In6AlGaSe6S2 (P1)

This crystal was derived from In3GaSe3S (Cm; itself made from InSe by substitution) by replacing 50% of the Ga by Al in an ordered pattern.

Method
HSE06+D3: hybrid DFT (VASP), gave the structure
r2SCAN+D3(BJ): meta-GGA DFT (VASP), relaxed for itself
PBE0: hybrid DFT (VASP), at the HSE06+D3 geometry

Computing times, on virtual CPUs of a shared Intel Xeon server
Method | k-points | One run
HSE06+D3 (VASP) | 2×2×2 | 13 min on 16 CPUs
r2SCAN+D3(BJ) (VASP) | 4×4×3 | 3.4 min on 12 CPUs
LMBJ (VASP) | 4×4×3 | 6.4 min on 6 CPUs
PBE0 (VASP) | 2×2×2 | 4.8 min on 16 CPUs
One run is the wall time to compute the 16-atom cell from scratch, at fixed geometry with those k-points, plus any analysis of its bands, orbitals and charges, which differs between methods. Semilocal runs correct the energies, forces and stresses of HSE06+D3 (VASP) for a coarse k-mesh, and a single run's time leaves them out.

The formation energy's elemental references include the S8 molecule. HSE06+D3 (VASP): In tests on layered crystals, this functional mostly had a layer's own lattice within 1%, but put the layers 2 to 3% too far apart. PBE0 is a global hybrid on PBE. PBE0 typically makes a semiconductor's gap 0.5 eV too wide. The HSE06+D3 k-mesh is coarse, which can put its gap about 0.05 eV off.

Properties
Method | Band gap (eV) | Formation energy (eV/atom) | Volume per atom (Å³) | Harmonic-mean electron mass (m_e)
HSE06+D3 | 1.60 | n/a | 28.04 | n/a
r2SCAN+D3(BJ) | 1.14 | −0.700 | 27.52 | 0.158
PBE0 | 2.24 | n/a | n/a | n/a

In HSE06+D3 the gap is direct in this ordered cell. Rev-vdW-DF2 in the program VASP disagrees on the band gap, giving 0.47 eV.

Structure
The crystal is triclinic (P1). Its primitive cell in fractional coordinates:
a, b, c = 7.822, 7.836, 8.738 Å; α, β, γ = 102.58°, 102.94°, 60.05°
S 0.5833 0.0986 0.5307
S 0.0846 0.0965 0.531
Al 0.5051 0.4947 0.0094
Ga 0.0032 0.4901 0.9931
Se 0.1937 0.6736 0.1253
Se 0.6956 0.6734 0.1255
Se 0.0922 0.5825 0.5236
Se 0.5873 0.5827 0.5239
Se 0.184 0.2021 0.1412
Se 0.6857 0.2 0.1427
In 0.939 0.9491 0.6585
In 0.4412 0.9492 0.659
In 0.9958 0.0033 0.9866
In 0.4942 0.0032 0.987
In 0.4515 0.4423 0.6907
In 0.9484 0.4432 0.6795